Computed properties of Al3PSeS2 (Cm)

This crystal was modelled from Tl3AsSe3 (R3m) by replacing 66.7% of the Se by S in an ordered pattern, then replacing Tl by Al, then replacing As by P.

Structure relaxed by r2SCAN+rVV10 in the program VASP. Relaxed separately: rev-vdW-DF2 (VASP).

Computing times, on virtual CPUs of a shared Intel Xeon server
Method | k-points | One run
r2SCAN+rVV10 (VASP) | 8×8×9 | 3.9 min on 4 CPUs
rev-vdW-DF2 (VASP) | 8×8×9 | 2.2 min on 1 CPU
One run is the wall time to compute the 7-atom cell from scratch, at fixed geometry with those k-points, plus any analysis of its bands, orbitals and charges, which differs between methods.

An atom moved by 1.4 Å as the cell relaxed, so its bonds may not be those that it was built with. The cell's proportions changed by 23% as it relaxed. The formation energy's elemental references include orthorhombic P and the S8 molecule.

The crystal is monoclinic (Cm). Its primitive cell in JSON:
{"lattice_angstrom": [[4.9496, 2.6061, 1.8206], [-4.9496, 2.6061, 1.8206], [0.0, -5.5828, 2.3568]], "species": ["P", "S", "S", "Se", "Al", "Al", "Al"], "fractional": [[0.245, 0.245, 0.3165], [0.1644, 0.784, 0.6285], [0.784, 0.1644, 0.6285], [0.5925, 0.5925, 0.0623], [0.407, 0.7002, 0.3931], [0.7002, 0.407, 0.3931], [0.1958, 0.1958, 0.6669]]}

Al has 1 P at 2.28 to 2.30, 2 S at 2.29 to 2.38 and 1 Se at 2.38 to 2.59 Å.

Property | r2SCAN+rVV10 | rev-vdW-DF2
Band gap (eV) | 1.96 | 1.38
Formation energy (eV/atom) | −0.728 | −0.666
Volume per atom (Å³) | 23.06 | 22.91
Harmonic-mean electron mass (m_e) | 0.426 | 0.344
Harmonic-mean hole mass (m_e) | n/a | 0.93

In r2SCAN+rVV10 the gap is indirect; the valence edge is mainly Se p and P p. Local-orbital LDA in the program CP2K has no result, as its relaxation didn't settle in 14 steps.